Relaxed structures: Na4PNF2

Hydrostatic pressure was applied to Na4PNF2. The atoms and the lattice relaxed at each pressure.

Na4PNF2 (P3m1), at 3 GPa, relaxed in PBE (VASP):
{"group": "P3m1", "cell": {"a": 3.71, "c": 10.323}, "sites": [["F", "1b", "1/3", "2/3", 0.1095], ["F", "1b", "1/3", "2/3", 0.8403], ["N", "1a", 0, 0, 0.5793], ["Na", "1a", 0, 0, 0.9892], ["Na", "1b", "1/3", "2/3", 0.5801], ["Na", "1c", "2/3", "1/3", 0.2347], ["Na", "1c", "2/3", "1/3", 0.7444], ["P", "1a", 0, 0, 0.4226]]}

Na4PNF2 (P3m1), at 6 GPa, relaxed in PBE (VASP):
{"group": "P3m1", "cell": {"a": 3.647, "c": 10.027}, "sites": [["F", "1b", "1/3", "2/3", 0.1101], ["F", "1b", "1/3", "2/3", 0.8425], ["N", "1a", 0, 0, 0.5822], ["Na", "1a", 0, 0, 0.9869], ["Na", "1b", "1/3", "2/3", 0.5821], ["Na", "1c", "2/3", "1/3", 0.2317], ["Na", "1c", "2/3", "1/3", 0.7436], ["P", "1a", 0, 0, 0.4209]]}

Na4PNF2 (P3m1), at 9 GPa, relaxed in PBE (VASP):
{"group": "P3m1", "cell": {"a": 3.597, "c": 9.799}, "sites": [["F", "1b", "1/3", "2/3", 0.1103], ["F", "1b", "1/3", "2/3", 0.8439], ["N", "1a", 0, 0, 0.5843], ["Na", "1a", 0, 0, 0.9855], ["Na", "1b", "1/3", "2/3", 0.5836], ["Na", "1c", "2/3", "1/3", 0.2296], ["Na", "1c", "2/3", "1/3", 0.7434], ["P", "1a", 0, 0, 0.4194]]}
